Relaxed structures: ZnTe

In ZnTe at 4 GPa, every Zn atom was replaced by Mg, Cd or Hg. Each began in the structure of ZnTe, and the atoms and the lattice relaxed at 4 GPa within its symmetry.

ZnTe (P63/mmc), at 4 GPa, relaxed in r2SCAN (VASP):
{"group": "P6_3/mmc", "cell": {"a": 4.415, "c": 6.343}, "sites": [["Te", "2c", "1/3", "2/3", 0.25], ["Zn", "2d", "1/3", "2/3", 0.75]]}

ZnTe (P63/mmc), at 4 GPa, relaxed in AM05 (VASP):
{"group": "P6_3/mmc", "cell": {"a": 4.422, "c": 6.149}, "sites": [["Te", "2c", "1/3", "2/3", 0.25], ["Zn", "2d", "1/3", "2/3", 0.75]]}

ZnTe (P63/mmc), at 4 GPa, relaxed in vdW-DF2 (VASP):
{"group": "P6_3/mmc", "cell": {"a": 4.546, "c": 6.675}, "sites": [["Te", "2c", "1/3", "2/3", 0.25], ["Zn", "2d", "1/3", "2/3", 0.75]]}

ZnTe (P63/mmc), at 4 GPa, relaxed in revTPSS (VASP):
{"group": "P6_3/mmc", "cell": {"a": 4.403, "c": 6.108}, "sites": [["Te", "2c", "1/3", "2/3", 0.25], ["Zn", "2d", "1/3", "2/3", 0.75]]}

MgTe (P63/mmc), at 4 GPa, relaxed in r2SCAN (VASP):
{"group": "P6_3/mmc", "cell": {"a": 4.744, "c": 5.986}, "sites": [["Mg", "2d", "1/3", "2/3", 0.75], ["Te", "2c", "1/3", "2/3", 0.25]]}

MgTe (P63/mmc), at 4 GPa, relaxed in PBEsol (GPAW):
{"group": "P6_3/mmc", "cell": {"a": 4.733, "c": 5.915}, "sites": [["Mg", "2d", "1/3", "2/3", 0.75], ["Te", "2c", "1/3", "2/3", 0.25]]}

MgTe (P63/mmc), at 4 GPa, relaxed in vdW-DF2 (VASP):
{"group": "P6_3/mmc", "cell": {"a": 4.791, "c": 6.214}, "sites": [["Mg", "2d", "1/3", "2/3", 0.75], ["Te", "2c", "1/3", "2/3", 0.25]]}

MgTe (P63/mmc), at 4 GPa, relaxed in AM05 (SIESTA):
{"group": "P6_3/mmc", "cell": {"a": 4.777, "c": 5.977}, "sites": [["Mg", "2d", "1/3", "2/3", 0.75], ["Te", "2c", "1/3", "2/3", 0.25]]}

CdTe (P63/mmc), at 4 GPa, relaxed in r2SCAN (VASP):
{"group": "P6_3/mmc", "cell": {"a": 4.797, "c": 6.307}, "sites": [["Cd", "2d", "1/3", "2/3", 0.75], ["Te", "2c", "1/3", "2/3", 0.25]]}

CdTe (P63/mmc), at 4 GPa, relaxed in PBEsol (GPAW):
{"group": "P6_3/mmc", "cell": {"a": 4.751, "c": 6.167}, "sites": [["Cd", "2d", "1/3", "2/3", 0.75], ["Te", "2c", "1/3", "2/3", 0.25]]}

CdTe (P63/mmc), at 4 GPa, relaxed in vdW-DF2 (VASP):
{"group": "P6_3/mmc", "cell": {"a": 4.938, "c": 6.541}, "sites": [["Cd", "2d", "1/3", "2/3", 0.75], ["Te", "2c", "1/3", "2/3", 0.25]]}

CdTe (P63/mmc), at 4 GPa, relaxed in AM05 (SIESTA):
{"group": "P6_3/mmc", "cell": {"a": 4.827, "c": 6.157}, "sites": [["Cd", "2d", "1/3", "2/3", 0.75], ["Te", "2c", "1/3", "2/3", 0.25]]}

HgTe (P63/mmc), at 4 GPa, relaxed in r2SCAN (VASP):
{"group": "P6_3/mmc", "cell": {"a": 4.769, "c": 6.547}, "sites": [["Hg", "2d", "1/3", "2/3", 0.75], ["Te", "2c", "1/3", "2/3", 0.25]]}

HgTe (P63/mmc), at 4 GPa, relaxed in PBEsol (GPAW):
{"group": "P6_3/mmc", "cell": {"a": 4.787, "c": 6.221}, "sites": [["Hg", "2d", "1/3", "2/3", 0.75], ["Te", "2c", "1/3", "2/3", 0.25]]}

HgTe (P63/mmc), at 4 GPa, relaxed in AM05 (VASP):
{"group": "P6_3/mmc", "cell": {"a": 4.791, "c": 6.272}, "sites": [["Hg", "2d", "1/3", "2/3", 0.75], ["Te", "2c", "1/3", "2/3", 0.25]]}

HgTe (P63/mmc), at 4 GPa, relaxed in vdW-DF2 (VASP):
{"group": "P6_3/mmc", "cell": {"a": 4.99, "c": 6.655}, "sites": [["Hg", "2d", "1/3", "2/3", 0.75], ["Te", "2c", "1/3", "2/3", 0.25]]}

HgTe (P63/mmc), at 4 GPa, relaxed in revTPSS (VASP):
{"group": "P6_3/mmc", "cell": {"a": 4.812, "c": 6.308}, "sites": [["Hg", "2d", "1/3", "2/3", 0.75], ["Te", "2c", "1/3", "2/3", 0.25]]}
